Relaxed structures: Sc2AlN3

A uniaxial stress strained Sc2AlN3 along [001]. Positive strain is tensile. The atoms and the rest of the lattice relaxed, so that the only stress is the imposed one.

Sc2AlN3 (I4/mmm), relaxed in SCAN (VASP):
{"group": "I4/mmm", "cell": {"a": 3.115, "c": 12.987}, "sites": [["Al", "2b", 0, 0, 0.5], ["N", "2a", 0, 0, 0], ["N", "4e", 0, 0, 0.3411], ["Sc", "4e", 0, 0, 0.163]]}

Sc2AlN3 (I4/mmm), relaxed in vdW-DF-C09 (SIESTA):
{"group": "I4/mmm", "cell": {"a": 3.102, "c": 13.01}, "sites": [["Al", "2b", 0, 0, 0.5], ["N", "2a", 0, 0, 0], ["N", "4e", 0, 0, 0.3393], ["Sc", "4e", 0, 0, 0.1634]]}

Sc2AlN3 (I4/mmm), +0.75% uniaxial strain along [001], relaxed in HSE06 (VASP):
{"group": "I4/mmm", "cell": {"a": 3.104, "c": 13.086}, "sites": [["Al", "2b", 0, 0, 0.5], ["N", "2a", 0, 0, 0], ["N", "4e", 0, 0, 0.3412], ["Sc", "4e", 0, 0, 0.1619]]}

Sc2AlN3 (I4/mmm), +0.75% uniaxial strain along [001], relaxed in PBEsol (VASP):
{"group": "I4/mmm", "cell": {"a": 3.093, "c": 13.069}, "sites": [["Al", "2b", 0, 0, 0.5], ["N", "2a", 0, 0, 0], ["N", "4e", 0, 0, 0.3403], ["Sc", "4e", 0, 0, 0.1627]]}

Sc2AlN3 (I4/mmm), +0.75% uniaxial strain along [001], relaxed in r2SCAN (VASP):
{"group": "I4/mmm", "cell": {"a": 3.113, "c": 13.107}, "sites": [["Al", "2b", 0, 0, 0.5], ["N", "2a", 0, 0, 0], ["N", "4e", 0, 0, 0.3415], ["Sc", "4e", 0, 0, 0.1621]]}

Sc2AlN3 (I4/mmm), +0.75% uniaxial strain along [001], relaxed in GAM (VASP):
{"group": "I4/mmm", "cell": {"a": 3.134, "c": 13.208}, "sites": [["Al", "2b", 0, 0, 0.5], ["N", "2a", 0, 0, 0], ["N", "4e", 0, 0, 0.3413], ["Sc", "4e", 0, 0, 0.161]]}

Sc2AlN3 (I4/mmm), +0.75% uniaxial strain along [001], relaxed in SCAN (VASP):
{"group": "I4/mmm", "cell": {"a": 3.109, "c": 13.086}, "sites": [["Al", "2b", 0, 0, 0.5], ["N", "2a", 0, 0, 0], ["N", "4e", 0, 0, 0.3411], ["Sc", "4e", 0, 0, 0.1627]]}

Sc2AlN3 (I4/mmm), +0.75% uniaxial strain along [001], relaxed in vdW-DF-C09 (SIESTA):
{"group": "I4/mmm", "cell": {"a": 3.097, "c": 13.109}, "sites": [["Al", "2b", 0, 0, 0.5], ["N", "2a", 0, 0, 0], ["N", "4e", 0, 0, 0.3392], ["Sc", "4e", 0, 0, 0.1632]]}

Sc2AlN3 (I4/mmm), +1.5% uniaxial strain along [001], relaxed in HSE06 (VASP):
{"group": "I4/mmm", "cell": {"a": 3.099, "c": 13.184}, "sites": [["Al", "2b", 0, 0, 0.5], ["N", "2a", 0, 0, 0], ["N", "4e", 0, 0, 0.3412], ["Sc", "4e", 0, 0, 0.1616]]}

Sc2AlN3 (I4/mmm), +1.5% uniaxial strain along [001], relaxed in r2SCAN (VASP):
{"group": "I4/mmm", "cell": {"a": 3.108, "c": 13.205}, "sites": [["Al", "2b", 0, 0, 0.5], ["N", "2a", 0, 0, 0], ["N", "4e", 0, 0, 0.3415], ["Sc", "4e", 0, 0, 0.1618]]}

Sc2AlN3 (I4/mmm), +1.5% uniaxial strain along [001], relaxed in GAM (VASP):
{"group": "I4/mmm", "cell": {"a": 3.128, "c": 13.306}, "sites": [["Al", "2b", 0, 0, 0.5], ["N", "2a", 0, 0, 0], ["N", "4e", 0, 0, 0.3414], ["Sc", "4e", 0, 0, 0.1607]]}

Sc2AlN3 (I4/mmm), +1.5% uniaxial strain along [001], relaxed in SCAN (VASP):
{"group": "I4/mmm", "cell": {"a": 3.104, "c": 13.183}, "sites": [["Al", "2b", 0, 0, 0.5], ["N", "2a", 0, 0, 0], ["N", "4e", 0, 0, 0.3411], ["Sc", "4e", 0, 0, 0.1623]]}

Sc2AlN3 (I4/mmm), +1.5% uniaxial strain along [001], relaxed in vdW-DF-C09 (SIESTA):
{"group": "I4/mmm", "cell": {"a": 3.092, "c": 13.207}, "sites": [["Al", "2b", 0, 0, 0.5], ["N", "2a", 0, 0, 0], ["N", "4e", 0, 0, 0.3392], ["Sc", "4e", 0, 0, 0.163]]}

Sc2AlN3 (I4/mmm), +2.25% uniaxial strain along [001], relaxed in HSE06 (VASP):
{"group": "I4/mmm", "cell": {"a": 3.093, "c": 13.281}, "sites": [["Al", "2b", 0, 0, 0.5], ["N", "2a", 0, 0, 0], ["N", "4e", 0, 0, 0.3413], ["Sc", "4e", 0, 0, 0.1613]]}

Sc2AlN3 (I4/mmm), +2.25% uniaxial strain along [001], relaxed in PBEsol (VASP):
{"group": "I4/mmm", "cell": {"a": 3.082, "c": 13.264}, "sites": [["Al", "2b", 0, 0, 0.5], ["N", "2a", 0, 0, 0], ["N", "4e", 0, 0, 0.3403], ["Sc", "4e", 0, 0, 0.1622]]}

Sc2AlN3 (I4/mmm), +2.25% uniaxial strain along [001], relaxed in r2SCAN (VASP):
{"group": "I4/mmm", "cell": {"a": 3.102, "c": 13.303}, "sites": [["Al", "2b", 0, 0, 0.5], ["N", "2a", 0, 0, 0], ["N", "4e", 0, 0, 0.3416], ["Sc", "4e", 0, 0, 0.1615]]}

Sc2AlN3 (I4/mmm), +2.25% uniaxial strain along [001], relaxed in GAM (VASP):
{"group": "I4/mmm", "cell": {"a": 3.122, "c": 13.405}, "sites": [["Al", "2b", 0, 0, 0.5], ["N", "2a", 0, 0, 0], ["N", "4e", 0, 0, 0.3415], ["Sc", "4e", 0, 0, 0.1603]]}

Sc2AlN3 (I4/mmm), +2.25% uniaxial strain along [001], relaxed in SCAN (VASP):
{"group": "I4/mmm", "cell": {"a": 3.099, "c": 13.281}, "sites": [["Al", "2b", 0, 0, 0.5], ["N", "2a", 0, 0, 0], ["N", "4e", 0, 0, 0.3412], ["Sc", "4e", 0, 0, 0.162]]}

Sc2AlN3 (I4/mmm), +2.25% uniaxial strain along [001], relaxed in vdW-DF-C09 (SIESTA):
{"group": "I4/mmm", "cell": {"a": 3.087, "c": 13.304}, "sites": [["Al", "2b", 0, 0, 0.5], ["N", "2a", 0, 0, 0], ["N", "4e", 0, 0, 0.3392], ["Sc", "4e", 0, 0, 0.1628]]}

Sc2AlN3 (I4/mmm), +2.25% uniaxial strain along [001], other dimensions held, relaxed in HSE06 (VASP):
{"group": "I4/mmm", "cell": {"a": 3.11, "c": 13.281}, "sites": [["Al", "2b", 0, 0, 0.5], ["N", "2a", 0, 0, 0], ["N", "4e", 0, 0, 0.3415], ["Sc", "4e", 0, 0, 0.1611]]}

Sc2AlN3 (I4/mmm), +2.25% uniaxial strain along [001], other dimensions held, relaxed in PBEsol (VASP):
{"group": "I4/mmm", "cell": {"a": 3.099, "c": 13.264}, "sites": [["Al", "2b", 0, 0, 0.5], ["N", "2a", 0, 0, 0], ["N", "4e", 0, 0, 0.3405], ["Sc", "4e", 0, 0, 0.1621]]}

Sc2AlN3 (I4/mmm), +2.25% uniaxial strain along [001], other dimensions held, relaxed in r2SCAN (VASP):
{"group": "I4/mmm", "cell": {"a": 3.119, "c": 13.303}, "sites": [["Al", "2b", 0, 0, 0.5], ["N", "2a", 0, 0, 0], ["N", "4e", 0, 0, 0.3418], ["Sc", "4e", 0, 0, 0.1614]]}

Sc2AlN3 (I4/mmm), +2.25% uniaxial strain along [001], other dimensions held, relaxed in GAM (VASP):
{"group": "I4/mmm", "cell": {"a": 3.141, "c": 13.405}, "sites": [["Al", "2b", 0, 0, 0.5], ["N", "2a", 0, 0, 0], ["N", "4e", 0, 0, 0.3418], ["Sc", "4e", 0, 0, 0.1601]]}

Sc2AlN3 (I4/mmm), +2.25% uniaxial strain along [001], other dimensions held, relaxed in SCAN (VASP):
{"group": "I4/mmm", "cell": {"a": 3.115, "c": 13.281}, "sites": [["Al", "2b", 0, 0, 0.5], ["N", "2a", 0, 0, 0], ["N", "4e", 0, 0, 0.3414], ["Sc", "4e", 0, 0, 0.1618]]}

Sc2AlN3 (I4/mmm), +2.25% uniaxial strain along [001], other dimensions held, relaxed in vdW-DF-C09 (SIESTA):
{"group": "I4/mmm", "cell": {"a": 3.102, "c": 13.304}, "sites": [["Al", "2b", 0, 0, 0.5], ["N", "2a", 0, 0, 0], ["N", "4e", 0, 0, 0.3393], ["Sc", "4e", 0, 0, 0.1627]]}
